Relaxed structures: TlHgInCl6

One point defect at a time was put into TlHgInCl6: Cl interstitial; Li interstitial. The perfect cell has 27 atoms. Its lattice was held, and the atoms relaxed.

TlHgInCl6 (P312), relaxed in PBEsol (GPAW):
{"group": "P312", "cell": {"a": 6.741, "c": 6.777}, "sites": [["Cl", "6l", 0.3778, 0.0158, 0.7182], ["Hg", "1d", "1/3", "2/3", 0.5], ["In", "1f", "2/3", "1/3", 0.5], ["Tl", "1a", 0, 0, 0]]}

A neutral Cl interstitial in TlHgInCl6 (P312), 27-atom cell, spin-polarized, relaxed in r2SCAN (VASP):
28
Lattice="3.3938 5.8782 6.9449 -3.3938 5.8782 -6.9449 -6.7875 0 6.9449" pbc="T T T"
Cl -2.268 7.717 -4.425
Cl -1.319 2.215 -2.109
Cl -1.211 9.517 -1.746
Tl -3.393 5.879 0.01
Cl -5.452 2.17 1.766
Cl -2.058 3.561 1.789
Cl -6.037 6.086 1.995
Cl 0.816 5.915 2.129
Cl -2.168 7.935 2.076
Cl -5.792 9.554 2.197
In -3.386 1.984 3.225
Hg -6.889 3.948 3.257
In -0.064 7.876 3.482
Hg -3.459 9.836 3.482
Hg -0.075 3.994 3.708
In -6.804 7.82 3.74
Cl -4.422 3.985 4.444
Cl -4.381 0.241 4.767
Cl -1.167 9.668 4.889
Cl -1.501 2.187 4.97
Cl -0.91 6.103 5.099
Cl -4.682 8.05 5.084
Cl -7.506 5.881 5.175
Tl -6.736 0.212 6.891
Cl -5.166 2.984 6.955
Tl -3.551 5.73 7.018
Cl 0.87 5.91 8.825
Cl -5.739 9.494 8.81

A neutral Cl interstitial in TlHgInCl6 (P312), 27-atom cell, spin-polarized, relaxed in PBEsol (GPAW):
28
Lattice="3.3703 5.8375 6.7768 -3.3703 5.8375 -6.7768 -6.7406 0 6.7768" pbc="T T T"
Cl -2.264 7.672 -4.319
Cl -1.32 2.214 -2.023
Cl -1.192 9.471 -1.688
Tl -3.37 5.838 0.01
Cl -2.037 3.559 1.737
Cl -5.999 6.046 1.905
Cl 0.794 5.875 2.042
Cl -2.151 7.905 1.981
Cl -5.722 9.474 2.108
In -3.354 1.962 3.142
Hg -6.845 3.915 3.156
In -0.067 7.823 3.398
Hg -3.428 9.764 3.398
Hg -0.071 3.972 3.64
In -6.746 7.763 3.654
Cl -4.405 3.963 4.338
Cl -4.324 0.22 4.688
Cl -1.18 9.587 4.815
Cl -1.494 2.174 4.891
Cl -0.92 6.054 5.001
Cl -4.642 7.98 4.996
Cl -7.47 5.824 5.059
Tl -6.669 0.248 6.707
Cl -5.124 2.96 6.786
Tl -3.549 5.653 6.866
Cl -2.057 7.973 8.484
Cl 0.88 5.869 8.577
Cl -5.702 9.446 8.572

A neutral Li interstitial in TlHgInCl6 (P312), 27-atom cell, spin-polarized, relaxed in r2SCAN (VASP):
{"group": "R32", "cell": {"a": 11.756, "c": 20.835}, "sites": [["Cl", "18f", 0.0838, 0.5372, 0.4035], ["Cl", "18f", 0.091, 0.5187, 0.0729], ["Cl", "18f", 0.1008, 0.2152, 0.0682], ["Hg", "9d", 0, 0.6518, 0], ["In", "9d", 0, 0.3215, 0], ["Li", "3a", 0, 0, 0], ["Tl", "3b", 0, 0, 0.5], ["Tl", "6c", 0, 0, 0.1793]]}

A neutral Li interstitial in TlHgInCl6 (P312), 27-atom cell, spin-polarized, relaxed in PBEsol (GPAW):
{"group": "R32", "cell": {"a": 11.675, "c": 20.33}, "sites": [["Cl", "18f", 0.0841, 0.5372, 0.9051], ["Cl", "18f", 0.0907, 0.522, 0.5741], ["Cl", "18f", 0.1025, 0.2166, 0.5693], ["Hg", "9e", 0, 0.6536, 0.5], ["In", "9e", 0, 0.3231, 0.5], ["Li", "3b", 0, 0, 0.5], ["Tl", "3a", 0, 0, 0], ["Tl", "6c", 0, 0, 0.3205]]}
